Relaxed structures: ZnVO3

Films of ZnVO3 with (100) faces were cut to different thicknesses. Each has the bulk's composition, and bare surfaces. Indices refer to the conventional cell of the ordered crystal (Pnma). The in-plane lattice was held at the bulk's, and all atoms relaxed.

ZnVO3 (Pnma), spin-polarized, relaxed in r2SCAN+D3(BJ):
{"group": "Pnma", "cell": {"a": 5.078, "b": 7.401, "c": 5.037}, "sites": [["O", "4c", 0.0636, 0.25, 0.885], ["O", "8d", 0.1885, 0.0606, 0.3263], ["V", "4a", 0, 0, 0], ["Zn", "4c", 0.0378, 0.75, 0.4977]]}

The (100) surface of ZnVO3 (Pnma), 5.1 Å film, spin-polarized, relaxed in r2SCAN:
20
Lattice="7.4357 0 0 0 5.0556 0 0 0 17.4581" pbc="T T F"
O 0.438 1.067 6.442
O 3.279 1.067 6.442
Zn 1.859 4.926 6.928
O 5.577 2.065 7.427
O 1.859 3.125 7.434
V 0.04 2.3 7.534
V 3.678 2.3 7.534
Zn 5.577 0.182 7.749
O 4.105 4.124 8.254
O 7.049 4.124 8.254
O 0.387 1.596 9.204
O 3.331 1.596 9.204
Zn 1.859 2.71 9.709
V 3.758 4.827 9.924
V 7.396 4.827 9.924
O 5.577 0.598 10.024
O 1.859 4.592 10.031
Zn 5.577 2.398 10.53
O 4.156 3.594 11.016
O 6.997 3.594 11.016

The (100) surface of ZnVO3 (Pnma), 5.1 Å film, spin-polarized, relaxed in PBEsol:
20
Lattice="7.3482 0 0 0 5.0318 0 0 0 17.4581" pbc="T T F"
O 0.314 0.989 6.471
O 3.36 0.989 6.471
Zn 1.837 4.94 6.805
O 1.837 3.108 7.251
Zn 5.511 0.16 7.487
O 5.511 2.091 7.462
V 0.054 2.326 7.56
V 3.62 2.326 7.56
O 4.074 4.114 8.289
O 6.948 4.114 8.289
O 0.4 1.599 9.169
O 3.274 1.599 9.169
V 3.728 4.842 9.898
V 7.295 4.842 9.898
Zn 1.837 2.676 9.971
O 1.837 4.607 9.997
O 5.511 0.592 10.207
Zn 5.511 2.425 10.653
O 3.988 3.505 10.987
O 7.034 3.505 10.987

The (100) surface of ZnVO3 (Pnma), 5.1 Å film, spin-polarized, relaxed in r2SCAN+D3(BJ):
20
Lattice="7.3992 0 0 0 5.0372 0 0 0 17.4581" pbc="T T F"
O 0.425 1.057 6.433
O 3.275 1.057 6.433
Zn 1.85 4.911 6.92
O 5.549 2.064 7.427
O 1.85 3.113 7.425
V 0.043 2.292 7.532
V 3.657 2.292 7.532
Zn 5.549 0.181 7.725
O 4.086 4.11 8.257
O 7.013 4.11 8.257
O 0.386 1.591 9.201
O 3.313 1.591 9.201
Zn 1.85 2.699 9.733
V 3.742 4.811 9.926
V 7.356 4.811 9.926
O 5.549 0.594 10.033
O 1.85 4.583 10.031
Zn 5.549 2.392 10.538
O 4.125 3.576 11.025
O 6.974 3.576 11.025

The (100) surface of ZnVO3 (Pnma), 7.7 Å film, spin-polarized, relaxed in r2SCAN:
30
Lattice="7.4357 0 0 0 5.0556 0 0 0 20.0087" pbc="T T F"
O 0.339 1.309 6.374
O 3.378 1.309 6.374
Zn 1.859 0.162 6.802
O 1.859 3.355 7.17
Zn 5.577 0.215 7.649
V 0.179 2.522 7.571
V 3.539 2.522 7.571
O 5.577 2.114 7.75
O 4.071 4.222 8.169
O 7.083 4.222 8.169
O 0.504 1.681 9.114
O 3.214 1.681 9.114
Zn 5.577 2.501 9.715
V 0 0 10.004
V 3.718 0 10.004
O 1.859 4.536 9.958
O 5.577 0.519 10.051
Zn 1.859 2.555 10.294
O 4.222 3.374 10.895
O 6.932 3.374 10.895
O 0.353 0.834 11.84
O 3.365 0.834 11.84
O 1.859 2.942 12.258
V 3.897 2.534 12.438
V 7.257 2.534 12.438
Zn 1.859 4.841 12.36
O 5.577 1.701 12.838
Zn 5.577 4.894 13.207
O 4.057 3.746 13.634
O 7.096 3.746 13.634

The (100) surface of ZnVO3 (Pnma), 7.7 Å film, spin-polarized, relaxed in PBEsol:
30
Lattice="7.3482 0 0 0 5.0318 0 0 0 20.0087" pbc="T T F"
O 0.297 1.281 6.378
O 3.377 1.281 6.378
Zn 1.837 0.18 6.746
O 1.837 3.346 7.108
Zn 5.511 0.228 7.633
V 0.196 2.512 7.585
V 3.478 2.512 7.585
O 5.511 2.125 7.709
O 4.028 4.192 8.205
O 6.994 4.192 8.205
O 0.505 1.664 9.105
O 3.169 1.664 9.105
Zn 5.511 2.515 9.673
V 0 0 10.004
V 3.674 0 10.004
O 5.511 0.553 10.045
O 1.837 4.479 9.964
Zn 1.837 2.517 10.336
O 4.179 3.368 10.903
O 6.843 3.368 10.903
O 0.354 0.84 11.804
O 3.32 0.84 11.804
O 1.837 2.907 12.3
V 3.87 2.52 12.424
V 7.152 2.52 12.424
Zn 1.837 4.804 12.376
O 5.511 1.686 12.901
Zn 5.511 4.852 13.262
O 3.971 3.751 13.63
O 7.051 3.751 13.63

The (100) surface of ZnVO3 (Pnma), 7.7 Å film, spin-polarized, relaxed in r2SCAN+D3(BJ):
30
Lattice="7.3992 0 0 0 5.0372 0 0 0 20.0087" pbc="T T F"
O 0.325 1.296 6.371
O 3.375 1.296 6.371
Zn 1.85 0.163 6.808
O 1.85 3.338 7.166
Zn 5.549 0.215 7.635
V 0.173 2.512 7.568
V 3.526 2.512 7.568
O 5.549 2.111 7.751
O 4.05 4.21 8.174
O 7.049 4.21 8.174
O 0.5 1.675 9.112
O 3.2 1.675 9.112
Zn 5.549 2.496 9.715
V 0 0 10.004
V 3.7 0 10.004
O 1.85 4.516 9.953
O 5.549 0.521 10.055
Zn 1.85 2.541 10.294
O 4.199 3.363 10.897
O 6.9 3.363 10.897
O 0.35 0.827 11.835
O 3.349 0.827 11.835
O 1.85 2.926 12.258
V 3.873 2.526 12.44
V 7.226 2.526 12.44
Zn 1.85 4.822 12.374
O 5.549 1.699 12.843
Zn 5.549 4.874 13.201
O 4.024 3.741 13.637
O 7.074 3.741 13.637

The (100) surface of ZnVO3 (Pnma), 10.2 Å film, spin-polarized, relaxed in r2SCAN:
40
Lattice="7.4357 0 0 0 5.0556 0 0 0 22.5593" pbc="T T F"
O 0.333 1.254 6.38
O 3.385 1.254 6.38
Zn 1.859 0.097 6.799
O 1.859 3.287 7.174
V 0.182 2.442 7.597
V 3.536 2.442 7.597
Zn 5.577 0.165 7.717
O 5.577 2.061 7.832
O 4.058 4.17 8.169
O 7.096 4.17 8.169
O 0.527 1.584 9.086
O 3.191 1.584 9.086
O 1.859 4.355 9.849
Zn 5.577 2.394 9.864
V 0.102 4.902 9.972
V 3.616 4.902 9.972
O 5.577 0.445 10.17
Zn 1.859 2.36 10.447
O 4.197 3.345 10.929
O 6.956 3.345 10.929
O 0.479 0.817 11.63
O 3.239 0.817 11.63
Zn 5.577 4.888 12.112
O 1.859 2.973 12.389
V 3.819 2.374 12.587
V 7.334 2.374 12.587
O 5.577 1.827 12.71
Zn 1.859 4.921 12.696
O 4.245 4.112 13.473
O 6.909 4.112 13.473
O 0.34 1.642 14.39
O 3.378 1.642 14.39
O 1.859 4.588 14.728
Zn 1.859 2.692 14.842
V 3.9 4.97 14.962
V 7.254 4.97 14.962
O 5.577 0.759 15.385
Zn 5.577 2.625 15.76
O 4.051 3.782 16.18
O 7.103 3.782 16.18

The (100) surface of ZnVO3 (Pnma), 10.2 Å film, spin-polarized, relaxed in PBEsol:
40
Lattice="7.3482 0 0 0 5.0318 0 0 0 22.5593" pbc="T T F"
O 0.299 1.237 6.383
O 3.375 1.237 6.383
Zn 1.837 0.113 6.787
O 1.837 3.275 7.168
V 0.183 2.434 7.609
V 3.491 2.434 7.609
Zn 5.511 0.187 7.692
O 5.511 2.077 7.828
O 4.011 4.158 8.182
O 7.011 4.158 8.182
O 0.517 1.564 9.087
O 3.157 1.564 9.087
Zn 5.511 2.388 9.868
O 1.837 4.318 9.872
V 0.095 4.853 9.962
V 3.579 4.853 9.962
O 5.511 0.457 10.158
Zn 1.837 2.323 10.469
O 4.138 3.344 10.944
O 6.884 3.344 10.944
O 0.464 0.828 11.615
O 3.21 0.828 11.615
Zn 5.511 4.839 12.091
O 1.837 2.972 12.401
V 3.769 2.338 12.597
V 7.253 2.338 12.597
O 5.511 1.802 12.688
Zn 1.837 4.904 12.691
O 4.191 4.08 13.472
O 6.831 4.08 13.472
O 0.337 1.642 14.377
O 3.337 1.642 14.377
O 1.837 4.593 14.731
Zn 1.837 2.703 14.868
V 3.857 4.95 14.95
V 7.165 4.95 14.95
O 5.511 0.76 15.391
Zn 5.511 2.629 15.772
O 3.973 3.753 16.176
O 7.049 3.753 16.176

The (100) surface of ZnVO3 (Pnma), 10.2 Å film, spin-polarized, relaxed in r2SCAN+D3(BJ):
40
Lattice="7.3992 0 0 0 5.0372 0 0 0 22.5593" pbc="T T F"
O 0.318 1.244 6.38
O 3.382 1.244 6.38
Zn 1.85 0.1 6.806
O 1.85 3.272 7.17
V 0.178 2.434 7.598
V 3.522 2.434 7.598
Zn 5.549 0.167 7.698
O 5.549 2.059 7.835
O 4.038 4.158 8.17
O 7.06 4.158 8.17
O 0.524 1.58 9.088
O 3.175 1.58 9.088
O 1.85 4.334 9.847
Zn 5.549 2.386 9.864
V 0.098 4.885 9.972
V 3.601 4.885 9.972
O 5.549 0.443 10.168
Zn 1.85 2.349 10.45
O 4.176 3.331 10.932
O 6.923 3.331 10.932
O 0.476 0.812 11.628
O 3.223 0.812 11.628
Zn 5.549 4.867 12.11
O 1.85 2.961 12.391
V 3.798 2.366 12.587
V 7.301 2.366 12.587
O 5.549 1.815 12.712
Zn 1.85 4.905 12.696
O 4.224 4.098 13.472
O 6.875 4.098 13.472
O 0.339 1.639 14.389
O 3.361 1.639 14.389
O 1.85 4.577 14.724
Zn 1.85 2.685 14.862
V 3.878 4.953 14.961
V 7.221 4.953 14.961
O 5.549 0.754 15.39
Zn 5.549 2.619 15.753
O 4.017 3.762 16.18
O 7.081 3.762 16.18
